Na2NiZnO4 (P2/m)

The starting structure is a calculated one from the Alexandria database (agm004761115).

Method
Structure relaxed by r2SCAN in a DFT program. Relaxed separately: PBEsol, the machine-learned potential PET-MAD-S 1.6 and the hybrid HSE06.

Computing times, on virtual CPUs of a shared AMD EPYC server
Method | k-points | One run
r2SCAN | 7×12×7 | 64 s on 1 CPU
PBEsol | 7×12×7 | 47 s on 1 CPU
r2SCAN+rVV10 | 7×12×7 | 44 s on 1 CPU
HSE06 | 6×10×6 | 62 s on 4 CPUs
HISS | 6×10×6 | 59 s on 4 CPUs
PET-MAD-S 1.6 | n/a | under 1 s on 1 CPU
PBEsol+DMFT (w2dynamics) | 12×8×6 | not given
One run is the wall time to compute the 8-atom cell from scratch, at fixed geometry with those k-points, plus any analysis of its bands, orbitals and charges, which differs between methods. DMFT's k-points and times are for primitive cells, which can have fewer atoms, and one run covers its bands and all the iterations of its loop.

The properties listed below are for a state with no moment on Ni. The density of states is a broadened average over interpolated bands, and can be 20% or more from the value at the Fermi level itself.

Structure
The crystal is monoclinic (P2/m). Its primitive cell in fractional coordinates:
a, b, c = 5.253, 2.933, 5.511 Å; α, β, γ = 90°, 108.87°, 90°
O 0.2584 0 0.6954
O 0.7416 0 0.3046
O 0.2961 0.5 0.3047
O 0.7039 0.5 0.6953
Na 0 0 0
Na 0.5 0.5 0
Ni 0.5 0 0.5
Zn 0 0.5 0.5

Stability
At 0 K, r2SCAN finds no imaginary vibration at the zone centre.

Properties
Property | r2SCAN | PBEsol | PET-MAD-S 1.6 | HSE06
Formation energy (eV/atom) | −1.419 | −1.254 | n/a | −1.245
Volume per atom (Å³) | 10.04 | 10.09 | 10.00 | 10.05
Bulk modulus (GPa) | n/a | 120 | 125 | n/a
Density of states at E_F (states/eV per atom) | 0.27 | 0.37 | n/a | n/a
Shear modulus (GPa) | n/a | 63 | 69 | n/a
Debye temperature from elasticity (K) | n/a | 555 | 578 | n/a
Highest phonon at Γ (cm⁻¹) | 562 | 534 | 568 | 596

It has no band gap in r2SCAN, and the states at the Fermi level are mainly O p and Ni d. Dynamical mean-field theory (PBEsol+DMFT in w2dynamics; U = 8.9 eV and J = 0.93 eV on Ni d; a static U of 8 eV on O p) describes the paramagnet at 600 K. Such results depend on U and J, and some true Mott insulators stay metals. The paramagnet is a Fermi liquid. It has a mass enhancement of 1.2 and no large unscreened d moment.